Relaxed structures: GeBiInTe4

Hydrostatic pressure was applied to GeBiInTe4. The atoms and the lattice relaxed at each pressure.

GeBiInTe4 (I-4m2), at 2 GPa, relaxed in PBE (GPAW):
{"group": "I-4m2", "cell": {"a": 6.09, "c": 11.846}, "sites": [["Bi", "2b", 0, 0, 0.5], ["Ge", "2a", 0, 0, 0], ["In", "2d", 0, 0.5, 0.75], ["Te", "4e", 0, 0, 0.2407], ["Te", "4f", 0, 0.5, 0.5016]]}

GeBiInTe4 (I-4m2), at 4 GPa, relaxed in PBE (GPAW):
{"group": "I-4m2", "cell": {"a": 6.012, "c": 11.685}, "sites": [["Bi", "2b", 0, 0, 0.5], ["Ge", "2a", 0, 0, 0], ["In", "2d", 0, 0.5, 0.75], ["Te", "4e", 0, 0, 0.2402], ["Te", "4f", 0, 0.5, 0.0024]]}

GeBiInTe4 (I-4m2), at 6 GPa, relaxed in PBE (GPAW):
{"group": "I-4m2", "cell": {"a": 5.945, "c": 11.55}, "sites": [["Bi", "2b", 0, 0, 0.5], ["Ge", "2a", 0, 0, 0], ["In", "2d", 0, 0.5, 0.75], ["Te", "4e", 0, 0, 0.2399], ["Te", "4f", 0, 0.5, 0.0063]]}

GeBiInTe4 (I-4m2), at 8 GPa, relaxed in PBE (GPAW):
{"group": "I-4m2", "cell": {"a": 5.887, "c": 11.432}, "sites": [["Bi", "2b", 0, 0, 0.5], ["Ge", "2a", 0, 0, 0], ["In", "2d", 0, 0.5, 0.75], ["Te", "4e", 0, 0, 0.2397], ["Te", "4f", 0, 0.5, 0.0097]]}
